Monoclinic TiAl3N4 from first principles

This crystal was built from GaAl3N4 (Pm) by replacing Ga by Ti.

Structure relaxed by PBEsol in the program VASP. Relaxed separately: the machine-learned potential MACE-MPA-0.

Computing times, on virtual CPUs of a shared server
Method | k-points | One run
PBEsol (VASP) | 8×12×7 | 4.5 min on 2 CPUs
MACE-MPA-0 | n/a | under 1 s on 1 CPU
One run is the wall time to compute the 8-atom cell from scratch, at fixed geometry with those k-points, plus any analysis of its bands, orbitals and charges, which differs between methods.

The density of states is a broadened average over interpolated bands, and can be 20% or more from the value at the Fermi level itself. Bulk TiAl3N4 was computed with parallel spins. At its relaxed geometry under PBEsol, the lower of two antiparallel starts ends within 15 meV per magnetic atom, so the true order is left open.

The crystal is monoclinic (Pm). Its primitive cell in extended XYZ format, in Å:
8
Lattice="5.0128 0 -0.0216 0 3.1516 0 -0.0273 0 5.525" pbc="T T T"
N 0.485 0 3.682
N 0.602 1.576 0.92
N 3.091 1.576 4.67
N 3.129 0 1.745
Al 2.504 1.576 0.925
Al -0.013 1.576 4.63
Al 0.01 0 1.821
Ti 2.533 0 3.652

Property | PBEsol | MACE-MPA-0
Formation energy (eV/atom) | −1.375 | −1.395
Spin moment per atom (μB) | 0.12 | n/a
Volume per atom (Å³) | 10.91 | 11.04
Bulk modulus (GPa) | n/a | 166
Density of states at E_F (states/eV per atom) | 0.33 | n/a

It has no band gap in PBEsol, and the states at the Fermi level are mainly Ti d.

At 0 K, MACE-MPA-0 finds no imaginary vibration in a supercell of 64 atoms.